Relaxed structures: GaBP2

Biaxial strain was applied to GaBP2 in the (0001) plane. Positive strain is tensile. The atoms and the rest of the lattice relaxed, so that the only stress is the imposed one.

GaBP2 (P3m1), -2% biaxial strain in the (0001) plane, relaxed in PBEsol (Quantum ESPRESSO):
{"group": "P3m1", "cell": {"a": 3.417, "c": 5.943}, "sites": [["B", "1a", 0, 0, 0.0036], ["Ga", "1b", "1/3", "2/3", 0.51], ["P", "1a", 0, 0, 0.3349], ["P", "1b", "1/3", "2/3", 0.9015]]}

GaBP2 (P3m1), -1% biaxial strain in the (0001) plane, relaxed in PBEsol (Quantum ESPRESSO):
{"group": "P3m1", "cell": {"a": 3.452, "c": 5.924}, "sites": [["B", "1a", 0, 0, 0.0037], ["Ga", "1b", "1/3", "2/3", 0.5082], ["P", "1a", 0, 0, 0.3365], ["P", "1b", "1/3", "2/3", 0.9016]]}

GaBP2 (P3m1), +1% biaxial strain in the (0001) plane, relaxed in PBEsol (Quantum ESPRESSO):
{"group": "P3m1", "cell": {"a": 3.522, "c": 5.892}, "sites": [["B", "1a", 0, 0, 0.004], ["Ga", "1b", "1/3", "2/3", 0.5052], ["P", "1a", 0, 0, 0.3392], ["P", "1b", "1/3", "2/3", 0.9016]]}

GaBP2 (P3m1), +2% biaxial strain in the (0001) plane, relaxed in PBEsol (Quantum ESPRESSO):
{"group": "P3m1", "cell": {"a": 3.557, "c": 5.877}, "sites": [["B", "1a", 0, 0, 0.0043], ["Ga", "1b", "1/3", "2/3", 0.5037], ["P", "1a", 0, 0, 0.3405], ["P", "1b", "1/3", "2/3", 0.9015]]}

GaBP2 (P3m1), +2% biaxial strain in the (0001) plane, other dimensions held, relaxed in PBEsol (Quantum ESPRESSO):
{"group": "P3m1", "cell": {"a": 3.557, "c": 5.907}, "sites": [["B", "1a", 0, 0, 0.0046], ["Ga", "1b", "1/3", "2/3", 0.5038], ["P", "1a", 0, 0, 0.3401], ["P", "1b", "1/3", "2/3", 0.9014]]}
